CdHg4S5 (Imm2)

CdHg4S5 was built from CdHg4Te5 (Imm2; itself made from HgTe by substitution) by replacing Te by S.

Structure relaxed by r2SCAN in the program VASP. Also run on that structure: the hybrid PBE0 (VASP). Relaxed separately: PBEsol (VASP) and the machine-learned potential SevenNet-l3i5.

Computing times, on virtual CPUs of a shared Intel Xeon server
Method | k-points | One run
r2SCAN (VASP) | 6×6×6 | 3.5 min on 4 CPUs
PBEsol (VASP) | 6×6×6 | 3.7 min on 1 CPU
PBE0 (VASP) | 4×4×4 | 11 min on 16 CPUs
SevenNet-l3i5 | n/a | under 1 s on 1 CPU
One run is the wall time to compute the 10-atom cell from scratch, at fixed geometry with those k-points, plus any analysis of its bands, orbitals and charges, which differs between methods.

Spin-orbit coupling is left out of the properties listed below, though the crystal holds Hg. The formation energy's elemental references include the S8 molecule.

Property | Method and value
Band gap (eV) | r2SCAN gives 0.08, PBE0 gives 1.24, PBEsol gives 0.00
Formation energy (eV/atom) | r2SCAN gives −0.313, PBEsol gives −0.262, SevenNet-l3i5 gives −0.240
Volume per atom (Å³) | r2SCAN gives 26.02, PBEsol gives 25.38, SevenNet-l3i5 gives 26.96
Bulk modulus (GPa) | r2SCAN gives 59, PBEsol gives 60, SevenNet-l3i5 gives 50
Shear modulus (GPa) | r2SCAN gives 15, PBEsol gives 16, SevenNet-l3i5 gives 14
Debye temperature from elasticity (K) | r2SCAN gives 168, PBEsol gives 173, SevenNet-l3i5 gives 164
Highest TO phonon at Γ (cm⁻¹) | PBEsol gives 280, SevenNet-l3i5 gives 266

The r2SCAN gap is so narrow that the bands may be crossed or inverted. The force field Stillinger-Weber disagrees on the Debye temperature from elasticity, giving 223 K.

At 0 K, PBEsol finds no imaginary vibration at the zone centre.

Orthorhombic, Imm2 (No. 44), with a = 4.195 Å, b = 20.953 Å, c = 5.921 Å
Cd 2b (0, 1/2, 0.001)
S 2a (0, 0, 0.745), 4d (0, 0.2000, 0.751), 4d (0, 0.4009, 0.751)
Hg 4d (0, 0.3004, 0.000), 4d (0, 0.0996, 0.000)

Cd has 4 S at 2.55 Å; Hg has 4 S at 2.57 Å.